Trigonal TiMo3S2Se6 from first principles

The starting structure is that of MoSe2 (P6_3/mmc), with 1/4 of the Mo replaced by Ti and 1/4 of the Se replaced by S in one ordered arrangement.

How was it computed?
We optimised the atoms and lattice with plane-wave r2SCAN+D3(BJ) in VASP, keeping the symmetry. We then ran all-electron LDA (FLEUR) on the result. For comparison we relaxed it with rev-vdW-DF2 (VASP).

Computing times, on virtual CPUs of a shared Intel Xeon server
Method | k-points | One run
r2SCAN+D3(BJ) (VASP) | 11×11×1 | not given
rev-vdW-DF2 (VASP) | 11×11×1 | not given
LDA (FLEUR) | 11×11×1 | 16 min on 8 CPUs
r2SCAN+rVV10 (VASP) | 11×11×1 | not given
HSE06+D3(BJ) (VASP) | 10×10×1 | not given
One run is the wall time to compute the 12-atom cell from scratch, at fixed geometry with those k-points, plus any analysis of its bands, orbitals and charges, which differs between methods. HSE06+D3(BJ) (VASP) takes its exact exchange from every second k-point along each axis.

The formation energy's elemental references include the S8 molecule. Optical values are for the mean permittivity over polarisations, from direct transitions, broadened by 0.1 eV or more, and lack excitons, local fields and phonons. They have a k-mesh of their own (16×16×2), which can leave them a few per cent off. In tests on known crystals, the index and extinction at 193 nm were typically 0.1 off, and at times 0.6. The density of states is a broadened average over interpolated bands, and can be 20% or more from the value at the Fermi level itself.

Where are the atoms?
The crystal is trigonal (P3m1). Its primitive cell in extended XYZ format, in Å:
12
Lattice="3.3062 0 0 -1.6531 2.8632 0 0 0 25.4829" pbc="T T T"
S 0 1.909 11.145
S 0 1.909 23.888
Ti 0 1.909 15.895
Se 1.653 0.954 4.796
Se 0 1.909 7.981
Se 1.653 0.954 1.485
Se 1.653 0.954 17.544
Se 0 1.909 20.723
Se 1.653 0.954 14.255
Mo 1.653 0.954 9.649
Mo 0 1.909 3.141
Mo 1.653 0.954 22.393

What does the calculation predict?
Formation energy (eV/atom): r2SCAN+D3(BJ) gives −0.905, rev-vdW-DF2 gives −0.833
Volume per atom (Å³): r2SCAN+D3(BJ) gives 20.10, rev-vdW-DF2 gives 20.07
Reflectance at 589 nm (%): r2SCAN+D3(BJ) gives 39.5, rev-vdW-DF2 gives 44.9
Refractive index at 589 nm: r2SCAN+D3(BJ) gives 4.29, rev-vdW-DF2 gives 4.78
Extinction coefficient at 193 nm: r2SCAN+D3(BJ) gives 2.14, rev-vdW-DF2 gives 1.89
Density of states within 0.4 eV of E_F (states/eV per atom): r2SCAN+D3(BJ) gives 0.13, rev-vdW-DF2 gives 0.17, LDA gives 0.17

It has no band gap in r2SCAN+D3(BJ).